RbICl2 (P63/mmc)

This crystal was built from NaICl2 (P63/mmc) by replacing Na by Rb.

How was it computed?
Structure relaxed by HSE06 in the program VASP. Also run on that structure: r2SCAN+SOC (VASP) and PBEsol+SOC (GPAW). Relaxed separately: r2SCAN (VASP).

Computing times, on virtual CPUs of a shared AMD EPYC server
Method | k-points | One run
HSE06 (VASP) | 3×3×1 | not given
r2SCAN (VASP) | 6×6×2 | not given
PBEsol+SOC (GPAW) | 6×6×2 | 2.8 min on 2 CPUs
r2SCAN+SOC (VASP) | 6×6×2 | not given
HSE12 (VASP) | 3×3×1 | not given
One run is the wall time to compute the 8-atom cell from scratch, at fixed geometry with those k-points, plus any analysis of its bands, orbitals and charges, which differs between methods. Semilocal runs correct the energies, forces and stresses of HSE06 (VASP) and HSE12 (VASP) for a coarse k-mesh, and a single run's time leaves them out.

The cell's proportions changed by 23% as it relaxed. The formation energy's elemental references include the I2 molecule. The HSE06 k-mesh is coarse, which can put its gap about 0.05 eV off.

Where are the atoms?
data_RbICl2
_symmetry_space_group_name_H-M 'P63/mmc'
_symmetry_Int_Tables_number 194
_cell_length_a 5.336
_cell_length_b 5.336
_cell_length_c 15.52
_cell_angle_alpha 90
_cell_angle_beta 90
_cell_angle_gamma 120
loop_
_atom_site_label
_atom_site_fract_x
_atom_site_fract_y
_atom_site_fract_z
Rb1 0 0 0
Cl1 0.3333 0.6667 0.0859
I1 0.3333 0.6667 0.25

Rb has 6 Cl at 3.36 Å.

What does the calculation predict?
Property | Method and value
Band gap (eV) | HSE06 gives 3.50, r2SCAN gives 2.56, r2SCAN+SOC gives 2.43, PBEsol+SOC gives 1.98
Formation energy (eV/atom) | HSE06 gives −1.186, r2SCAN gives −1.293
Volume per atom (Å³) | HSE06 gives 47.84, r2SCAN gives 46.95
Harmonic-mean electron mass (m_e) | HSE06 gives 0.888, r2SCAN gives 1.070
Harmonic-mean hole mass (m_e) | HSE06 gives 2.32, r2SCAN gives 2.23

In HSE06 the gap is direct; the valence edge is mainly I p and Cl p; the conduction edge is mainly I p and Cl p. SOGGA11 in the program VASP disagrees on the volume per atom, giving 57.24 Å³. Local-orbital PBEsol in the program SIESTA disagrees on the volume per atom, giving 43.06 Å³.

What is known of its stability?
At 0 K, PBEsol in the program VASP finds a vibration that is very soft or unstable.